Relaxed structures: Ga4AlSb5

Shear strain was applied to Ga4AlSb5 between [001] and [010]. The strain is the decrease of the right angle between them, in hundredths of a radian. Indices refer to the conventional cell of the ordered crystal (Imm2). On the cubic axes of the simpler crystal in which Al and Ga aren't told apart, [001] is of the type <100> and [010] is of the type <110>. Only the atoms relaxed in the strained cells.

Ga4AlSb5 (Imm2), relaxed in WC (GPAW):
{"group": "Imm2", "cell": {"a": 4.344, "b": 21.633, "c": 6.098}, "sites": [["Al", "2a", 0, 0, 0.999], ["Ga", "4d", 0, 0.2003, 0], ["Ga", "4d", 0, 0.3996, 0.9995], ["Sb", "2b", 0, 0.5, 0.248], ["Sb", "4d", 0, 0.1005, 0.2507], ["Sb", "4d", 0, 0.3, 0.2513]]}

Ga4AlSb5 (Imm2), relaxed in HSE06 (our DFT code):
{"group": "Imm2", "cell": {"a": 4.346, "b": 21.731, "c": 6.145}, "sites": [["Al", "2a", 0, 0, 0.0006], ["Ga", "4d", 0, 0.2002, 0.9997], ["Ga", "4d", 0, 0.3997, 0.0001], ["Sb", "2b", 0, 0.5, 0.7517], ["Sb", "4d", 0, 0.1004, 0.7497], ["Sb", "4d", 0, 0.3, 0.7493]]}

Ga4AlSb5 (Imm2), +2.25% shear strain between [001] and [010], relaxed in r2SCAN (our DFT code):
{"group": "Cm", "cell": {"a": 22.431, "b": 4.355, "c": 6.127, "beta": 104.56}, "sites": [["Al", "2a", 0.0005, 0, 0.9994], ["Ga", "2a", 0.1009, 0.5, 0.6007], ["Ga", "2a", 0.2008, 0, 0.201], ["Ga", "2a", 0.3001, 0.5, 0.8002], ["Ga", "2a", 0.3999, 0, 0.3992], ["Sb", "2a", 0.1001, 0, 0.3511], ["Sb", "2a", 0.1996, 0.5, 0.9509], ["Sb", "2a", 0.2996, 0, 0.5508], ["Sb", "2a", 0.3991, 0.5, 0.1494], ["Sb", "2a", 0.4994, 0, 0.7472]]}

Ga4AlSb5 (Imm2), +2.25% shear strain between [001] and [010], relaxed in PBEsol (our DFT code):
{"group": "Cm", "cell": {"a": 22.349, "b": 4.344, "c": 6.1, "beta": 104.55}, "sites": [["Al", "2a", 0.0006, 0, 0.9995], ["Ga", "2a", 0.1009, 0.5, 0.6008], ["Ga", "2a", 0.2009, 0, 0.2009], ["Ga", "2a", 0.3001, 0.5, 0.7999], ["Ga", "2a", 0.3999, 0, 0.3989], ["Sb", "2a", 0.1002, 0, 0.3516], ["Sb", "2a", 0.1995, 0.5, 0.9511], ["Sb", "2a", 0.2996, 0, 0.5509], ["Sb", "2a", 0.3989, 0.5, 0.1495], ["Sb", "2a", 0.4994, 0, 0.7469]]}

Ga4AlSb5 (Imm2), +2.25% shear strain between [001] and [010], relaxed in HSE06 (our DFT code):
{"group": "Cm", "cell": {"a": 22.452, "b": 4.346, "c": 6.146, "beta": 104.59}, "sites": [["Al", "2a", 0.0005, 0, 0.9998], ["Ga", "2a", 0.1007, 0.5, 0.6009], ["Ga", "2a", 0.2007, 0, 0.2011], ["Ga", "2a", 0.3002, 0.5, 0.8004], ["Ga", "2a", 0.4001, 0, 0.3996], ["Sb", "2a", 0.1, 0, 0.3505], ["Sb", "2a", 0.1996, 0.5, 0.9503], ["Sb", "2a", 0.2996, 0, 0.5503], ["Sb", "2a", 0.3992, 0.5, 0.1492], ["Sb", "2a", 0.4994, 0, 0.7478]]}

Ga4AlSb5 (Imm2), +4.5% shear strain between [001] and [010], relaxed in r2SCAN (our DFT code):
{"group": "Cm", "cell": {"a": 22.302, "b": 4.355, "c": 6.128, "beta": 103.36}, "sites": [["Al", "2a", 0.0011, 0, 0.9998], ["Ga", "2a", 0.1012, 0.5, 0.6013], ["Ga", "2a", 0.2012, 0, 0.2013], ["Ga", "2a", 0.3005, 0.5, 0.8004], ["Ga", "2a", 0.4003, 0, 0.3991], ["Sb", "2a", 0.0997, 0, 0.3511], ["Sb", "2a", 0.1991, 0.5, 0.9507], ["Sb", "2a", 0.2992, 0, 0.5505], ["Sb", "2a", 0.3987, 0.5, 0.1489], ["Sb", "2a", 0.4989, 0, 0.7469]]}

Ga4AlSb5 (Imm2), +4.5% shear strain between [001] and [010], relaxed in PBEsol (our DFT code):
{"group": "Cm", "cell": {"a": 22.22, "b": 4.344, "c": 6.101, "beta": 103.34}, "sites": [["Al", "2a", 0.0012, 0, 0.9999], ["Ga", "2a", 0.1013, 0.5, 0.6014], ["Ga", "2a", 0.2014, 0, 0.2013], ["Ga", "2a", 0.3005, 0.5, 0.8002], ["Ga", "2a", 0.4003, 0, 0.3988], ["Sb", "2a", 0.0998, 0, 0.3517], ["Sb", "2a", 0.1991, 0.5, 0.9509], ["Sb", "2a", 0.2991, 0, 0.5506], ["Sb", "2a", 0.3985, 0.5, 0.1488], ["Sb", "2a", 0.4987, 0, 0.7465]]}

Ga4AlSb5 (Imm2), +4.5% shear strain between [001] and [010], relaxed in HSE06 (our DFT code):
{"group": "Cm", "cell": {"a": 22.322, "b": 4.346, "c": 6.147, "beta": 103.39}, "sites": [["Al", "2a", 0.001, 0, 0.0002], ["Ga", "2a", 0.1011, 0.5, 0.6014], ["Ga", "2a", 0.2011, 0, 0.2014], ["Ga", "2a", 0.3006, 0.5, 0.8006], ["Ga", "2a", 0.4005, 0, 0.3996], ["Sb", "2a", 0.0995, 0, 0.3505], ["Sb", "2a", 0.1991, 0.5, 0.9501], ["Sb", "2a", 0.2992, 0, 0.5499], ["Sb", "2a", 0.3988, 0.5, 0.1487], ["Sb", "2a", 0.4989, 0, 0.7475]]}

Ga4AlSb5 (Imm2), +6.75% shear strain between [001] and [010], relaxed in r2SCAN (our DFT code):
{"group": "Cm", "cell": {"a": 22.174, "b": 4.355, "c": 6.13, "beta": 102.15}, "sites": [["Al", "2a", 0.0016, 0, 0.0001], ["Ga", "2a", 0.1016, 0.5, 0.6017], ["Ga", "2a", 0.2017, 0, 0.2016], ["Ga", "2a", 0.301, 0.5, 0.8005], ["Ga", "2a", 0.4008, 0, 0.399], ["Sb", "2a", 0.0993, 0, 0.3512], ["Sb", "2a", 0.1987, 0.5, 0.9505], ["Sb", "2a", 0.2987, 0, 0.5502], ["Sb", "2a", 0.3983, 0.5, 0.1484], ["Sb", "2a", 0.4983, 0, 0.7468]]}

Ga4AlSb5 (Imm2), +6.75% shear strain between [001] and [010], relaxed in PBEsol (our DFT code):
{"group": "Cm", "cell": {"a": 22.093, "b": 4.344, "c": 6.103, "beta": 102.13}, "sites": [["Al", "2a", 0.0018, 0, 0.0003], ["Ga", "2a", 0.1017, 0.5, 0.602], ["Ga", "2a", 0.2019, 0, 0.2015], ["Ga", "2a", 0.301, 0.5, 0.8002], ["Ga", "2a", 0.4008, 0, 0.3986], ["Sb", "2a", 0.0994, 0, 0.3518], ["Sb", "2a", 0.1986, 0.5, 0.9507], ["Sb", "2a", 0.2986, 0, 0.5503], ["Sb", "2a", 0.3981, 0.5, 0.1483], ["Sb", "2a", 0.4981, 0, 0.7464]]}

Ga4AlSb5 (Imm2), +6.75% shear strain between [001] and [010], relaxed in WC (GPAW):
{"group": "Cm", "cell": {"a": 22.09, "b": 4.344, "c": 6.102, "beta": 102.13}, "sites": [["Al", "2a", 0.0018, 0, 0.0002], ["Ga", "2a", 0.1017, 0.5, 0.6018], ["Ga", "2a", 0.2018, 0, 0.2014], ["Ga", "2a", 0.3011, 0.5, 0.8003], ["Ga", "2a", 0.4009, 0, 0.3988], ["Sb", "2a", 0.0992, 0, 0.3514], ["Sb", "2a", 0.1986, 0.5, 0.9505], ["Sb", "2a", 0.2986, 0, 0.5502], ["Sb", "2a", 0.3982, 0.5, 0.1483], ["Sb", "2a", 0.4981, 0, 0.747]]}

Ga4AlSb5 (Imm2), +6.75% shear strain between [001] and [010], relaxed in HSE06 (our DFT code):
{"group": "Cm", "cell": {"a": 22.194, "b": 4.346, "c": 6.149, "beta": 102.18}, "sites": [["Al", "2a", 0.0016, 0, 0.0005], ["Ga", "2a", 0.1015, 0.5, 0.6018], ["Ga", "2a", 0.2016, 0, 0.2016], ["Ga", "2a", 0.3011, 0.5, 0.8008], ["Ga", "2a", 0.4009, 0, 0.3995], ["Sb", "2a", 0.0991, 0, 0.3506], ["Sb", "2a", 0.1987, 0.5, 0.95], ["Sb", "2a", 0.2987, 0, 0.5497], ["Sb", "2a", 0.3984, 0.5, 0.1482], ["Sb", "2a", 0.4983, 0, 0.7473]]}
